C5RuSe5 (C2/c)

C5RuSe5 was derived from C5FeO5 (C2/c) by replacing O by Se, then replacing Fe by Ru.

r2SCAN+rVV10: meta-GGA DFT (our DFT code), gave the structure
G0W0@r2SCAN: many-body GW (VASP), at the r2SCAN+rVV10 geometry
rVV10: plane-wave DFT (our DFT code), relaxed for itself

Computing times, on virtual CPUs of a shared AMD EPYC server
Method | k-points | One run
r2SCAN+rVV10 (our DFT code) | 3×3×2 | 74 s on 2 CPUs
rVV10 (our DFT code) | 3×3×2 | 37 s on 2 CPUs
r2SCAN (our DFT code) | 3×3×2 | 38 s on 2 CPUs
SCAN+rVV10 (VASP) | 3×3×2 | not given
r2SCAN0 (VASP) | 2×2×1 | not given
HSE06 (VASP) | 2×2×2 | not given
G0W0@r2SCAN (VASP) | 2×2×1 | not given
evGW0@r2SCAN (VASP) | 2×2×1 | not given
One run is the wall time to compute the 22-atom cell from scratch, at fixed geometry with those k-points, plus any analysis of its bands, orbitals and charges, which differs between methods. Semilocal runs correct the energies, forces and stresses of HSE06 (VASP) for a coarse k-mesh, and a single run's time leaves them out.

A machine-learned potential finds that this structure, once disturbed, distorts and gains at least 7 meV per atom. The G0W0@r2SCAN gap is rough, as its basis and k-mesh aren't fully converged. The formation energy's elemental references include diamond-cubic C.

{"space_group": "C2/c (No. 15)", "abc_angstrom": [13.594, 7.81, 11.618], "angles": [90, 115.24, 90], "sites": [["C", "8f", 0.1058, 0.1453, 0.1788], ["C", "4e", 0, 0.0803, 0.75], ["C", "8f", 0.0839, 0.2934, 0.3988], ["Se", "8f", 0.1866, 0.1097, 0.1055], ["Se", "8f", 0.1484, 0.6001, 0.0377], ["Se", "4e", 0, 0.7037, 0.25], ["Ru", "4e", 0, 0.1649, 0.25]]}

Property | r2SCAN+rVV10 | G0W0@r2SCAN | rVV10
Band gap (eV) | 1.25 | 2.18 | 0.96
Formation energy (eV/atom) | 1.049 | n/a | 0.990
Volume per atom (Å³) | 25.36 | n/a | 25.11
Harmonic-mean electron mass (m_e) | 2.903 | n/a | 2.713

In r2SCAN+rVV10 the gap is indirect; the valence edge is mainly Se p and Ru d; the conduction edge is mainly C p and Se p. The self-consistent evGW0@r2SCAN in the program VASP gives a band gap of 2.34 eV.

At 0 K, rVV10 finds no imaginary vibration at the zone centre. In r2SCAN+rVV10 it is unstable against its elements.